Relaxed structures: CuMnO2

Shear strain was applied to CuMnO2 between [001] and [010]. The strain is the decrease of the right angle between them, in hundredths of a radian. Only the atoms relaxed in the strained cells.

CuMnO2 (C2/m), spin-polarized, not the ground state, relaxed in PBE (SIESTA):
{"group": "C2/m", "cell": {"a": 5.64, "b": 2.919, "c": 5.913, "beta": 102.89}, "sites": [["Cu", "2d", 0, 0.5, 0.5], ["Mn", "2a", 0, 0, 0], ["O", "4i", 0.099, 0.5, 0.8215]]}

CuMnO2 (C2/m), +1.8% shear strain between [001] and [010], spin-polarized, not the ground state, relaxed in PBEsol (VASP):
{"group": "P-1", "cell": {"a": 2.877, "b": 3.114, "c": 5.846, "alpha": 101.6, "beta": 91.03, "gamma": 117.27}, "sites": [["Cu", "1f", 0.5, 0, 0.5], ["Mn", "1a", 0, 0, 0], ["O", "2i", 0.4092, 0.8064, 0.1798]]}

CuMnO2 (C2/m), +1.8% shear strain between [001] and [010], spin-polarized, not the ground state, relaxed in PBE (SIESTA):
{"group": "P-1", "cell": {"a": 2.92, "b": 3.169, "c": 5.918, "alpha": 101.11, "beta": 91.03, "gamma": 117.2}, "sites": [["Cu", "1f", 0.5, 0, 0.5], ["Mn", "1a", 0, 0, 0], ["O", "2i", 0.4074, 0.8029, 0.1785]]}

CuMnO2 (C2/m), +3.6% shear strain between [001] and [010], spin-polarized, not the ground state, relaxed in PBEsol (VASP):
{"group": "P-1", "cell": {"a": 2.878, "b": 3.109, "c": 5.847, "alpha": 101.13, "beta": 92.06, "gamma": 117.08}, "sites": [["Cu", "1f", 0.5, 0, 0.5], ["Mn", "1a", 0, 0, 0], ["O", "2i", 0.4152, 0.8064, 0.18]]}

CuMnO2 (C2/m), +3.6% shear strain between [001] and [010], spin-polarized, not the ground state, relaxed in PBE (SIESTA):
{"group": "P-1", "cell": {"a": 2.92, "b": 3.164, "c": 5.919, "alpha": 100.65, "beta": 92.06, "gamma": 117.01}, "sites": [["Cu", "1f", 0.5, 0, 0.5], ["Mn", "1a", 0, 0, 0], ["O", "2i", 0.4134, 0.8029, 0.1786]]}

CuMnO2 (C2/m), +5.4% shear strain between [001] and [010], spin-polarized, not the ground state, relaxed in PBEsol (VASP):
{"group": "P-1", "cell": {"a": 2.878, "b": 3.104, "c": 5.848, "alpha": 100.67, "beta": 93.09, "gamma": 116.89}, "sites": [["Cu", "1f", 0.5, 0, 0.5], ["Mn", "1a", 0, 0, 0], ["O", "2i", 0.4211, 0.8064, 0.1802]]}

CuMnO2 (C2/m), +5.4% shear strain between [001] and [010], spin-polarized, not the ground state, relaxed in PBE (SIESTA):
{"group": "P-1", "cell": {"a": 2.921, "b": 3.159, "c": 5.92, "alpha": 100.18, "beta": 93.09, "gamma": 116.83}, "sites": [["Cu", "1f", 0.5, 0, 0.5], ["Mn", "1a", 0, 0, 0], ["O", "2i", 0.4194, 0.803, 0.1788]]}
